Relaxed structures: Ga3Al4As2Sb5

One point defect at a time was put into Ga3Al4As2Sb5: Al vacancy (site 2 of 4); Sb-on-As antisite (site 2 of 2). The perfect cell has 28 atoms. Its lattice was held, and the atoms relaxed.

A neutral Al vacancy (site 2 of 4) in Ga3Al4As2Sb5 (P1), 28-atom cell, relaxed in r2SCAN (VASP):
27
Lattice="-7.057 2.1312 -0.0003 0 8.5249 0 1.2826 -4.2624 -12.7083" pbc="T T T"
Al 1.217 0.01 -12.663
As 0.639 -2.145 -11.445
As 0.645 2.155 -11.408
Ga -1.801 -2.143 -10.954
Ga -1.791 2.147 -10.9
Sb -2.569 -0.013 -9.561
Sb -2.571 4.281 -9.524
Ga -5.223 -0.051 -9.242
Ga -5.262 4.361 -9.166
Sb -5.836 2.12 -7.829
Sb -5.738 6.474 -7.558
Al -1.382 -0.083 -7.156
Al -1.342 4.347 -7.138
Sb -1.908 2.133 -5.782
Sb -2.265 6.383 -5.625
Al -4.545 2.126 -5.486
Sb -5.074 8.33 -4.271
Sb -5.041 4.408 -4.19
Ga -0.584 2.164 -3.45
Ga -0.631 6.348 -3.506
As -1.199 -0.014 -2.232
As -1.219 4.266 -2.168
Al -3.683 4.267 -1.881
Al -3.68 8.488 -1.936
Sb -4.478 2.104 -0.527
Sb -4.457 6.395 -0.464
Al -0.085 8.52 -0.001

A neutral Al vacancy (site 2 of 4) in Ga3Al4As2Sb5 (P1), 28-atom cell, relaxed in PBEsol (VASP):
27
Lattice="-7.0433 2.1276 -0.0051 0.0001 8.5108 -0.0002 1.2715 -4.2551 -12.6692" pbc="T T T"
Al 1.208 0.015 -12.614
As 0.645 -2.15 -11.385
As 0.653 2.16 -11.336
Ga -1.804 -2.139 -10.957
Ga -1.789 2.147 -10.867
Sb -2.564 -0.02 -9.542
Sb -2.551 4.286 -9.487
Ga -5.202 -0.05 -9.174
Ga -5.228 4.37 -9.094
Sb -5.808 2.125 -7.773
Sb -5.692 6.472 -7.406
Al -1.366 -0.079 -7.135
Al -1.345 4.369 -7.082
Sb -1.944 2.135 -5.752
Sb -2.338 6.407 -5.615
Al -4.578 2.11 -5.39
Sb -5.07 8.161 -4.358
Sb -5.077 4.503 -4.243
Ga -0.631 6.329 -3.545
Ga -0.591 2.149 -3.443
As -1.182 -0.034 -2.253
As -1.222 4.26 -2.173
Al -3.677 8.452 -2
Al -3.695 4.278 -1.928
Sb -4.464 2.092 -0.585
Sb -4.446 6.389 -0.474
Al -0.075 8.501 -0.006

A neutral Sb-on-As antisite (site 2 of 2) in Ga3Al4As2Sb5 (P1), 28-atom cell, relaxed in r2SCAN (VASP):
28
Lattice="-7.057 2.1312 -0.0003 0 8.5249 0 1.2826 -4.2624 -12.7083" pbc="T T T"
Al 1.187 -0.012 -12.681
Al 1.242 4.275 -12.549
As 0.644 -2.108 -11.402
As 0.649 2.11 -11.427
Ga -1.772 -2.124 -10.901
Ga -1.777 2.125 -10.921
Sb -2.54 4.257 -9.591
Sb -2.527 0.007 -9.548
Ga -5.164 0.02 -9.272
Ga -5.173 4.243 -9.29
Sb -5.776 6.389 -7.878
Sb -5.77 2.137 -7.83
Al -1.293 4.252 -7.264
Al -1.281 0.01 -7.203
Sb -1.921 2.154 -5.792
Sb -1.91 6.371 -5.825
Al -4.551 2.136 -5.476
Al -4.526 6.388 -5.532
Sb -5.154 4.288 -4.069
Sb -5.191 8.5 -4.094
Ga -0.663 2.225 -3.465
Ga -0.688 6.296 -3.484
Sb -1.289 -0.002 -2.171
As -1.28 4.262 -2.166
Al -3.73 4.265 -1.827
Al -3.893 8.523 -1.789
Sb -4.487 2.161 -0.405
Sb -4.513 6.363 -0.421

A neutral Sb-on-As antisite (site 2 of 2) in Ga3Al4As2Sb5 (P1), 28-atom cell, relaxed in PBEsol (VASP):
28
Lattice="-7.0433 2.1276 -0.0051 0.0001 8.5108 -0.0002 1.2715 -4.2551 -12.6692" pbc="T T T"
Al 1.179 -0.013 -12.642
Al 1.233 4.269 -12.51
As 0.633 -2.103 -11.366
As 0.64 2.106 -11.393
Ga -1.775 -2.121 -10.865
Ga -1.778 2.12 -10.885
Sb -2.545 4.249 -9.566
Sb -2.53 0.006 -9.52
Ga -5.158 0.02 -9.251
Ga -5.167 4.236 -9.27
Sb -5.77 6.378 -7.869
Sb -5.762 2.134 -7.818
Al -1.283 0.011 -7.178
Al -1.296 4.243 -7.242
Sb -1.921 2.151 -5.766
Sb -1.906 6.36 -5.802
Al -4.55 2.133 -5.465
Al -4.521 6.378 -5.528
Sb -5.153 4.284 -4.063
Sb -5.188 8.484 -4.088
Ga -0.664 2.223 -3.451
Ga -0.689 6.287 -3.47
Sb -1.286 -0.001 -2.168
As -1.276 4.256 -2.163
Al -3.726 4.258 -1.828
Al -3.889 8.508 -1.786
Sb -4.476 2.16 -0.402
Sb -4.501 6.351 -0.416
